Sc2GeSe4 (R-3m)

The starting structure is that of GeSb2Te4 (R-3m), with Te replaced by Se and Sb replaced by Sc.

How was it computed?
r2SCAN+D3(BJ): meta-GGA DFT (our DFT code), gave the structure
rVV10: plane-wave DFT (our DFT code), relaxed for itself
PET-OMat-S+D3(BJ): machine-learned potential, relaxed for itself

Computing times, on virtual CPUs of a shared AMD EPYC server
Method | k-points | One run
r2SCAN+D3(BJ) (our DFT code) | 7×7×7 | 47 s on 1 CPU
r2SCAN+D3(BJ) (VASP) | 7×7×7 | not given
rVV10 (our DFT code) | 7×7×7 | 38 s on 1 CPU
r2SCAN+rVV10 (VASP) | 7×7×7 | not given
HSE06+D3(BJ) (our DFT code) | 4×4×4 | 47 s on 2 CPUs
HISS+SOC (our DFT code) | 4×4×4 | 3 min on 6 CPUs
PET-OMat-S+D3(BJ) | n/a | under 1 s on 1 CPU
One run is the wall time to compute the 7-atom cell from scratch, at fixed geometry with those k-points, plus any analysis of its bands, orbitals and charges, which differs between methods.

Where are the atoms?
The crystal is trigonal (R-3m). Its primitive cell in POSCAR format:
Sc2GeSe4
1.0
-3.6989 0 0
1.8495 -3.2034 0
1.8495 1.0678 15.066
Sc Ge Se
2 1 4
Direct
0.2636 0.1318 0.3954
0.7364 0.8682 0.6046
0 0 0
0.8687 0.4343 0.303
0.1313 0.5657 0.697
0.6019 0.301 0.9029
0.3981 0.699 0.0971

Sc has 3 Se at 2.55 Å; Ge has 6 Se at 2.59 Å.

What does the calculation predict?
Property | r2SCAN+D3(BJ) | rVV10 | PET-OMat-S+D3(BJ)
Formation energy (eV/atom) | −0.751 | −0.595 | −0.641
Volume per atom (Å³) | 25.50 | 26.39 | 24.77
Bulk modulus (GPa) | n/a | n/a | 33
Highest TO phonon at Γ (cm⁻¹) | 293 | 264 | 290

It has no band gap in r2SCAN+D3(BJ).

What is known of its stability?
At 0 K, r2SCAN+D3(BJ) finds a vibration that is very soft or unstable.